Computed properties of KCoCl3 (P63/mmc)

The starting structure is a calculated one from the Open Quantum Materials Database.

HSE06: hybrid DFT (our DFT code), gave the structure
r2SCAN: meta-GGA DFT (our DFT code), relaxed for itself
MACE-MPA-0: machine-learned potential, relaxed for itself
SCAN+rVV10: meta-GGA DFT (VASP), at the HSE06 geometry

Computing times, on virtual CPUs of a shared AMD EPYC server
Method | k-points | One run
HSE06 (our DFT code) | 5×5×5 | 47 s on 8 CPUs
r2SCAN (our DFT code) | 5×5×5 | 70 s on 1 CPU
r2SCAN (our DFT code, second run) | 5×5×5 | 58 s on 1 CPU
SCAN+rVV10 (VASP) | 5×5×5 | not given
HSE06+SOC (VASP) | 3×3×3 | not given
MACE-MPA-0 | n/a | under 1 s on 1 CPU
PBEsol+DMFT (w2dynamics) | 6×6×6 | not given
One run is the wall time to compute the 10-atom cell from scratch, at fixed geometry with those k-points, plus any analysis of its bands, orbitals and charges, which differs between methods. DMFT's k-points and times are for primitive cells, which can have fewer atoms, and one run covers its bands and all the iterations of its loop.

SCAN+rVV10 is the meta-GGA SCAN with nonlocal correlation for dispersion forces. SCAN+rVV10 typically makes a semiconductor's gap 0.8 eV too narrow. Bulk KCoCl3 was computed with parallel spins. At its relaxed geometry under PBEsol, the lower of two antiparallel starts ends within 15 meV per magnetic atom, so the true order is left open. A review of the runs doubts the band gap and formation energy from HSE06 (our DFT code), r2SCAN (our DFT code), r2SCAN (our DFT code, second run), SCAN+rVV10 (VASP) and HSE06+SOC (VASP), as the run may have ended in a false, metastable or unconverged electronic or spin state.

The crystal is hexagonal, P63/mmc (No. 194), with a = 6.986 Å, c = 6.017 Å. Its sites are Cl 6h (0.1598, 0.3197, 1/4); K 2d (2/3, 1/3, 1/4); Co 2a (0, 0, 0).

At 0 K, PBEsol in our DFT code finds it unstable, with imaginary vibration at the zone centre (down to 117i cm⁻¹).

Band gap (eV): HSE06 gives 3.13, r2SCAN gives 0.58, SCAN+rVV10 gives 1.04
Formation energy (eV/atom): HSE06 gives −1.618, r2SCAN gives −1.511, MACE-MPA-0 gives −1.254
Spin moment per atom (μB): HSE06 gives 0.60, r2SCAN gives 0.60, SCAN+rVV10 gives 0.60
Volume per atom (Å³): HSE06 gives 25.44, r2SCAN gives 24.42, MACE-MPA-0 gives 25.28
Highest phonon at Γ (cm⁻¹): MACE-MPA-0 gives 258

Dynamical mean-field theory (PBEsol+DMFT in w2dynamics; U = 8.1 eV and J = 0.88 eV on Co d; a static U of 4 eV on Cl p) describes the paramagnet at 600 K. Such results depend on U and J, and a gap is typically 0.6 eV off. The paramagnet is an insulator, whose states are 75% Co d just below the gap and 97% just above. It has a gap of about 4.6 eV and unscreened d moments of up to 2.9 μB.